Crystal record: Sc3ZrAs2 (P-4m2)

Sc3ZrAs2 was derived from Sc3ZrSb2 (P-4m2) by replacing Sb by As.

r2SCAN: meta-GGA DFT (our DFT code), gave the structure
PBEsol: plane-wave DFT (our DFT code), relaxed for itself

Computing times, on virtual CPUs of a shared AMD EPYC server
Method | k-points | One run
r2SCAN (our DFT code) | 9×9×5 | 41 s on 1 CPU
PBEsol (our DFT code) | 9×9×5 | 25 s on 1 CPU
MS2 (GPAW) | 9×9×5 | not given
MS0 (VASP) | 9×9×5 | not given
HSE06 (our DFT code) | 7×7×4 | 80 s on 2 CPUs
HSEsol+SOC (our DFT code) | 7×7×4 | 3.3 min on 8 CPUs
One run is the wall time to compute the 6-atom cell from scratch, at fixed geometry with those k-points, plus any analysis of its bands, orbitals and charges, which differs between methods.

The plasma energy is the unscreened one, from the bands' slopes on the Fermi surface, which was sampled on a fine grid of its own, and not on the k-mesh. It is not the plasmon's energy, which is shifted by transitions between bands. Among metals that have been measured, Drude fits to optical data mostly come within 10% of such values for simple and noble metals. They are up to about 40% lower for transition metals and their compounds, and lower still for strongly correlated ones. The mean over directions is a root mean square, and can be far from the value in any one direction: here the values in the basal plane and along c differ by a factor of up to 1.9. The resistivity is only the part that phonons cause in a perfect, ordered crystal, by the Boltzmann equation with harmonic phonons and no thermal expansion. In tests, half of 74 compounds measured 1.1 to 2 times r2SCAN's value, or 1.2 to 2.1 times PBEsol's, in part from their defects. A quarter measured more, carbides often several times as much, and a few about a third less than was computed. The mean over directions is the inverse of the mean conductivity, and is near a polycrystal's value. The k-mesh alone can make changes of about 3% in the density of states, so its trend here is hardly resolved.

The crystal is tetragonal (P-4m2). Its primitive cell in JSON:
{"lattice_angstrom": [[4.0117, 0.0, 0.0], [0.0, 4.0117, 0.0], [0.0, 0.0, 7.4664]], "species": ["Sc", "Sc", "Sc", "Zr", "As", "As"], "fractional": [[0.0, 0.0, 0.0], [0.0, 0.5, 0.3538], [0.5, 0.0, 0.6462], [0.5, 0.5, 0.0], [0.0, 0.5, 0.7231], [0.5, 0.0, 0.2769]]}

Formation energy (eV/atom): r2SCAN gives −1.085, PBEsol gives −1.007
Volume per atom (Å³): r2SCAN gives 20.03, PBEsol gives 19.41
Resistivity from phonons at 300 K (mean over directions), in μΩ cm: r2SCAN gives 49.1, PBEsol gives 48.7
Drude plasma energy (mean over directions), in eV: r2SCAN gives 3.00, PBEsol gives 3.04

It has no band gap in r2SCAN, and the states at the Fermi level are mainly Sc d and Zr d. It has none in HSE06 or HSEsol+SOC either.

At 0 K, r2SCAN finds no imaginary vibration in a supercell of 108 atoms.